Relaxed structures: MoTe2

Sheets with different numbers of (0001) layers were taken from layered MoTe2, stacked as in the bulk. Each sheet stands free in vacuum, and its atoms and in-plane lattice relaxed.

MoTe2 (P63/mmc), relaxed in rev-vdW-DF2 (Quantum ESPRESSO):
{"group": "P6_3/mmc", "cell": {"a": 3.538, "c": 14.13}, "sites": [["Mo", "2c", "1/3", "2/3", 0.25], ["Te", "4f", "1/3", "2/3", 0.6219]]}

A sheet of MoTe2 (P63/mmc), 2 layers, relaxed in rev-vdW-DF2 (Quantum ESPRESSO):
6
Lattice="3.5348 0 0 -1.7674 3.0612 0 0 0 23.6646" pbc="T T F"
Te 1.767 1.02 6.477
Mo 0 2.041 8.286
Te 1.767 1.02 10.099
Te 0 2.041 13.566
Mo 1.767 1.02 15.379
Te 0 2.041 17.188

A sheet of MoTe2 (P63/mmc), 4 layers, relaxed in rev-vdW-DF2 (Quantum ESPRESSO):
12
Lattice="3.5356 0 0 -1.7678 3.0619 0 0 0 37.7293" pbc="T T F"
Te 1.768 1.021 6.413
Mo 0 2.041 8.222
Te 1.768 1.021 10.034
Te 0 2.041 13.505
Mo 1.768 1.021 15.317
Te 0 2.041 17.129
Te 1.768 1.021 20.6
Mo 0 2.041 22.412
Te 1.768 1.021 24.224
Te 0 2.041 27.695
Mo 1.768 1.021 29.508
Te 0 2.041 31.317

A sheet of MoTe2 (P63/mmc), 4 layers, relaxed in r2SCAN+rVV10 (VASP):
12
Lattice="3.5454 0 0 -1.7727 3.0704 0 0 0 37.7293" pbc="T T F"
Te 1.773 1.023 6.385
Mo 0 2.047 8.179
Te 1.773 1.023 9.977
Te 0 2.047 13.509
Mo 1.773 1.023 15.305
Te 0 2.047 17.102
Te 1.773 1.023 20.628
Mo 0 2.047 22.424
Te 1.773 1.023 24.221
Te 0 2.047 27.753
Mo 1.773 1.023 29.55
Te 0 2.047 31.345
